Relaxed structures: Cu2GeS3

Biaxial strain was applied to Cu2GeS3 in the (001) plane. Positive strain is tensile. The atoms and the rest of the lattice relaxed, so that the only stress is the imposed one.

Cu2GeS3 (Cc), -1.5% biaxial strain in the (001) plane, relaxed in r2SCAN:
{"group": "Cc", "cell": {"a": 6.326, "b": 11.043, "c": 6.494, "beta": 108.61}, "sites": [["Cu", "4a", 0.003, 0.2527, 0.4959], ["Cu", "4a", 0.5, 0.4152, 0.4965], ["Ge", "4a", 0.0203, 0.4129, 0.0195], ["S", "4a", 0.3808, 0.0828, 0.1369], ["S", "4a", 0.3812, 0.248, 0.6288], ["S", "4a", 0.3871, 0.4155, 0.1271]]}

Cu2GeS3 (Cc), -1.5% biaxial strain in the (001) plane, relaxed in PBEsol:
{"group": "Cc", "cell": {"a": 6.287, "b": 10.954, "c": 6.471, "beta": 108.78}, "sites": [["Cu", "4a", 0.0043, 0.2533, 0.4964], ["Cu", "4a", 0.4986, 0.4162, 0.4956], ["Ge", "4a", 0.0197, 0.4123, 0.0187], ["S", "4a", 0.3779, 0.0842, 0.1339], ["S", "4a", 0.3807, 0.2507, 0.6313], ["S", "4a", 0.3912, 0.4148, 0.1289]]}

Cu2GeS3 (Cc), -1.5% biaxial strain in the (001) plane, relaxed in r2SCAN+D3(BJ)-ATM:
{"group": "Cc", "cell": {"a": 6.301, "b": 10.999, "c": 6.467, "beta": 108.6}, "sites": [["Cu", "4a", 0.0001, 0.0847, 0.9964], ["Cu", "4a", 0.0028, 0.2531, 0.4958], ["Ge", "4a", 0.0204, 0.4129, 0.0195], ["S", "4a", 0.3806, 0.0828, 0.1371], ["S", "4a", 0.3809, 0.2483, 0.6289], ["S", "4a", 0.3876, 0.4154, 0.1272]]}

Cu2GeS3 (Cc), -1.5% biaxial strain in the (001) plane, relaxed in HSE06:
{"group": "Cc", "cell": {"a": 6.365, "b": 11.157, "c": 6.496, "beta": 108.15}, "sites": [["Cu", "4a", 0.0028, 0.2533, 0.4954], ["Cu", "4a", 0.498, 0.4134, 0.4959], ["Ge", "4a", 0.0224, 0.4141, 0.0211], ["S", "4a", 0.3817, 0.2443, 0.626], ["S", "4a", 0.3831, 0.4159, 0.1233], ["S", "4a", 0.3843, 0.0799, 0.1431]]}

Cu2GeS3 (Cc), -1.5% biaxial strain in the (001) plane, relaxed in HISS:
{"group": "Cc", "cell": {"a": 6.341, "b": 11.126, "c": 6.454, "beta": 107.98}, "sites": [["Cu", "4a", 0.0026, 0.253, 0.4953], ["Cu", "4a", 0.4988, 0.413, 0.4966], ["Ge", "4a", 0.0224, 0.4144, 0.0208], ["S", "4a", 0.3807, 0.4161, 0.1224], ["S", "4a", 0.3819, 0.2429, 0.6246], ["S", "4a", 0.3861, 0.0787, 0.145]]}

Cu2GeS3 (Cc), -0.75% biaxial strain in the (001) plane, relaxed in r2SCAN:
{"group": "Cc", "cell": {"a": 6.375, "b": 11.127, "c": 6.468, "beta": 108.83}, "sites": [["Cu", "4a", 0.0004, 0.0847, 0.9987], ["Cu", "4a", 0.004, 0.2525, 0.498], ["Ge", "4a", 0.0204, 0.4127, 0.0193], ["S", "4a", 0.3804, 0.0826, 0.135], ["S", "4a", 0.3813, 0.2476, 0.6277], ["S", "4a", 0.3858, 0.4155, 0.1261]]}

Cu2GeS3 (Cc), -0.75% biaxial strain in the (001) plane, relaxed in PBEsol:
{"group": "Cc", "cell": {"a": 6.335, "b": 11.038, "c": 6.444, "beta": 109.0}, "sites": [["Cu", "4a", 0.005, 0.2529, 0.4984], ["Cu", "4a", 0.4993, 0.4161, 0.4979], ["Ge", "4a", 0.0198, 0.4122, 0.0186], ["S", "4a", 0.3775, 0.0841, 0.132], ["S", "4a", 0.3806, 0.2502, 0.63], ["S", "4a", 0.3901, 0.415, 0.1279]]}

Cu2GeS3 (Cc), -0.75% biaxial strain in the (001) plane, relaxed in r2SCAN+D3(BJ)-ATM:
{"group": "Cc", "cell": {"a": 6.349, "b": 11.083, "c": 6.441, "beta": 108.82}, "sites": [["Cu", "4a", 0.0006, 0.0847, 0.9986], ["Cu", "4a", 0.0038, 0.2528, 0.498], ["Ge", "4a", 0.0205, 0.4127, 0.0194], ["S", "4a", 0.3802, 0.0825, 0.1352], ["S", "4a", 0.381, 0.2478, 0.6277], ["S", "4a", 0.3864, 0.4154, 0.126]]}

Cu2GeS3 (Cc), -0.75% biaxial strain in the (001) plane, relaxed in HSE06:
{"group": "Cc", "cell": {"a": 6.413, "b": 11.242, "c": 6.471, "beta": 108.36}, "sites": [["Cu", "4a", 0.0039, 0.2527, 0.4975], ["Cu", "4a", 0.4982, 0.4133, 0.4978], ["Ge", "4a", 0.0225, 0.414, 0.0209], ["S", "4a", 0.3816, 0.416, 0.1222], ["S", "4a", 0.382, 0.2437, 0.625], ["S", "4a", 0.3842, 0.0797, 0.1413]]}

Cu2GeS3 (Cc), -0.75% biaxial strain in the (001) plane, relaxed in HISS:
{"group": "Cc", "cell": {"a": 6.389, "b": 11.211, "c": 6.43, "beta": 108.2}, "sites": [["Cu", "4a", 0.0012, 0.0874, 0.0018], ["Cu", "4a", 0.4964, 0.2477, 0.0024], ["Ge", "4a", 0.4775, 0.0855, 0.4792], ["S", "4a", 0.114, 0.4214, 0.3565], ["S", "4a", 0.1178, 0.2579, 0.8763], ["S", "4a", 0.1208, 0.0835, 0.3789]]}

Cu2GeS3 (Cc), +0.75% biaxial strain in the (001) plane, relaxed in r2SCAN:
{"group": "Cc", "cell": {"a": 6.471, "b": 11.295, "c": 6.42, "beta": 109.26}, "sites": [["Cu", "4a", 0.0011, 0.0848, 0.0024], ["Cu", "4a", 0.0055, 0.2519, 0.5016], ["Ge", "4a", 0.0209, 0.4124, 0.0194], ["S", "4a", 0.3799, 0.0822, 0.1322], ["S", "4a", 0.3814, 0.2467, 0.6254], ["S", "4a", 0.3836, 0.4155, 0.1239]]}

Cu2GeS3 (Cc), +0.75% biaxial strain in the (001) plane, relaxed in PBEsol:
{"group": "Cc", "cell": {"a": 6.431, "b": 11.205, "c": 6.393, "beta": 109.45}, "sites": [["Cu", "4a", 0.0003, 0.0838, 0.0016], ["Cu", "4a", 0.0064, 0.2527, 0.5021], ["Ge", "4a", 0.0202, 0.4117, 0.019], ["S", "4a", 0.3769, 0.0837, 0.1289], ["S", "4a", 0.3805, 0.2498, 0.6276], ["S", "4a", 0.388, 0.4149, 0.1256]]}

Cu2GeS3 (Cc), +0.75% biaxial strain in the (001) plane, relaxed in r2SCAN+D3(BJ)-ATM:
{"group": "Cc", "cell": {"a": 6.445, "b": 11.251, "c": 6.391, "beta": 109.27}, "sites": [["Cu", "4a", 0.0014, 0.0847, 0.0024], ["Cu", "4a", 0.0053, 0.2523, 0.5018], ["Ge", "4a", 0.0209, 0.4123, 0.0195], ["S", "4a", 0.3796, 0.0821, 0.132], ["S", "4a", 0.3811, 0.247, 0.6253], ["S", "4a", 0.384, 0.4154, 0.1238]]}

Cu2GeS3 (Cc), +0.75% biaxial strain in the (001) plane, relaxed in HSE06:
{"group": "Cc", "cell": {"a": 6.51, "b": 11.411, "c": 6.428, "beta": 108.79}, "sites": [["Cu", "4a", 0.0056, 0.2516, 0.5008], ["Cu", "4a", 0.4983, 0.4132, 0.5018], ["Ge", "4a", 0.0228, 0.4137, 0.0206], ["S", "4a", 0.3789, 0.4161, 0.1207], ["S", "4a", 0.3825, 0.2425, 0.6228], ["S", "4a", 0.3843, 0.0789, 0.1381]]}

Cu2GeS3 (Cc), +0.75% biaxial strain in the (001) plane, relaxed in HISS:
{"group": "Cc", "cell": {"a": 6.485, "b": 11.38, "c": 6.389, "beta": 108.61}, "sites": [["Cu", "4a", 0.0054, 0.251, 0.5006], ["Cu", "4a", 0.4988, 0.4127, 0.5024], ["Ge", "4a", 0.0228, 0.4142, 0.0203], ["S", "4a", 0.3763, 0.4165, 0.1199], ["S", "4a", 0.3828, 0.2409, 0.6215], ["S", "4a", 0.3862, 0.0777, 0.1401]]}

Cu2GeS3 (Cc), +1.5% biaxial strain in the (001) plane, relaxed in r2SCAN:
{"group": "Cc", "cell": {"a": 6.519, "b": 11.379, "c": 6.398, "beta": 109.48}, "sites": [["Cu", "4a", 0.0015, 0.0848, 0.004], ["Cu", "4a", 0.006, 0.2515, 0.503], ["Ge", "4a", 0.0211, 0.4122, 0.0196], ["S", "4a", 0.3798, 0.082, 0.131], ["S", "4a", 0.3814, 0.2463, 0.6242], ["S", "4a", 0.3825, 0.4156, 0.1229]]}

Cu2GeS3 (Cc), +1.5% biaxial strain in the (001) plane, relaxed in PBEsol:
{"group": "Cc", "cell": {"a": 6.479, "b": 11.288, "c": 6.369, "beta": 109.69}, "sites": [["Cu", "4a", 0.0008, 0.0837, 0.0032], ["Cu", "4a", 0.0069, 0.2525, 0.5036], ["Ge", "4a", 0.0205, 0.4115, 0.0194], ["S", "4a", 0.3767, 0.0836, 0.1278], ["S", "4a", 0.3803, 0.2496, 0.6264], ["S", "4a", 0.3872, 0.4149, 0.1245]]}

Cu2GeS3 (Cc), +1.5% biaxial strain in the (001) plane, relaxed in r2SCAN+D3(BJ)-ATM:
{"group": "Cc", "cell": {"a": 6.493, "b": 11.334, "c": 6.368, "beta": 109.49}, "sites": [["Cu", "4a", 0.0019, 0.0847, 0.0041], ["Cu", "4a", 0.0059, 0.252, 0.5033], ["Ge", "4a", 0.0211, 0.4121, 0.0197], ["S", "4a", 0.3794, 0.0819, 0.1308], ["S", "4a", 0.3811, 0.2466, 0.6242], ["S", "4a", 0.383, 0.4155, 0.1227]]}

Cu2GeS3 (Cc), +1.5% biaxial strain in the (001) plane, relaxed in HSE06:
{"group": "Cc", "cell": {"a": 6.558, "b": 11.496, "c": 6.408, "beta": 108.99}, "sites": [["Cu", "4a", 0.0065, 0.2509, 0.5021], ["Cu", "4a", 0.4981, 0.4131, 0.5034], ["Ge", "4a", 0.023, 0.4137, 0.0206], ["S", "4a", 0.3776, 0.4162, 0.12], ["S", "4a", 0.3829, 0.2418, 0.6218], ["S", "4a", 0.3845, 0.0786, 0.1369]]}

Cu2GeS3 (Cc), +1.5% biaxial strain in the (001) plane, relaxed in HISS:
{"group": "Cc", "cell": {"a": 6.534, "b": 11.465, "c": 6.371, "beta": 108.81}, "sites": [["Cu", "4a", 0.0064, 0.2501, 0.5019], ["Cu", "4a", 0.4984, 0.4126, 0.504], ["Ge", "4a", 0.023, 0.4142, 0.0202], ["S", "4a", 0.375, 0.4166, 0.1193], ["S", "4a", 0.3833, 0.2402, 0.6207], ["S", "4a", 0.3864, 0.0773, 0.1387]]}

Cu2GeS3 (Cc), +1.5% biaxial strain in the (001) plane, other dimensions held, relaxed in r2SCAN:
{"group": "Cc", "cell": {"a": 6.519, "b": 11.379, "c": 6.454, "beta": 109.32}, "sites": [["Cu", "4a", 0.0008, 0.0847, 0.0028], ["Cu", "4a", 0.0059, 0.2513, 0.5017], ["Ge", "4a", 0.0209, 0.4124, 0.0193], ["S", "4a", 0.3803, 0.0821, 0.1321], ["S", "4a", 0.3819, 0.2463, 0.6251], ["S", "4a", 0.3827, 0.4156, 0.1238]]}

Cu2GeS3 (Cc), +1.5% biaxial strain in the (001) plane, other dimensions held, relaxed in PBEsol:
{"group": "Cc", "cell": {"a": 6.479, "b": 11.288, "c": 6.428, "beta": 109.5}, "sites": [["Cu", "4a", 0.0002, 0.0837, 0.002], ["Cu", "4a", 0.0068, 0.2521, 0.5022], ["Ge", "4a", 0.0201, 0.4116, 0.0189], ["S", "4a", 0.3772, 0.0838, 0.1287], ["S", "4a", 0.3808, 0.2495, 0.6275], ["S", "4a", 0.3873, 0.415, 0.1256]]}

Cu2GeS3 (Cc), +1.5% biaxial strain in the (001) plane, other dimensions held, relaxed in r2SCAN+D3(BJ)-ATM:
{"group": "Cc", "cell": {"a": 6.493, "b": 11.334, "c": 6.425, "beta": 109.32}, "sites": [["Cu", "4a", 0.0012, 0.0847, 0.0028], ["Cu", "4a", 0.0057, 0.2517, 0.5019], ["Ge", "4a", 0.0209, 0.4123, 0.0194], ["S", "4a", 0.38, 0.0821, 0.1319], ["S", "4a", 0.3816, 0.2466, 0.6251], ["S", "4a", 0.3831, 0.4155, 0.1237]]}

Cu2GeS3 (Cc), +1.5% biaxial strain in the (001) plane, other dimensions held, relaxed in HSE06:
{"group": "Cc", "cell": {"a": 6.558, "b": 11.496, "c": 6.46, "beta": 108.85}, "sites": [["Cu", "4a", 0.0063, 0.2507, 0.5006], ["Cu", "4a", 0.4968, 0.4131, 0.5019], ["Ge", "4a", 0.023, 0.4139, 0.0207], ["S", "4a", 0.3778, 0.4162, 0.1205], ["S", "4a", 0.3832, 0.2418, 0.6225], ["S", "4a", 0.3853, 0.0786, 0.1386]]}

Cu2GeS3 (Cc), +1.5% biaxial strain in the (001) plane, other dimensions held, relaxed in HISS:
{"group": "Cc", "cell": {"a": 6.534, "b": 11.465, "c": 6.419, "beta": 108.69}, "sites": [["Cu", "4a", 0.0065, 0.2497, 0.5002], ["Cu", "4a", 0.4965, 0.4124, 0.5025], ["Ge", "4a", 0.0232, 0.4147, 0.0205], ["S", "4a", 0.3752, 0.4167, 0.1197], ["S", "4a", 0.3838, 0.2399, 0.6211], ["S", "4a", 0.3873, 0.0774, 0.1409]]}
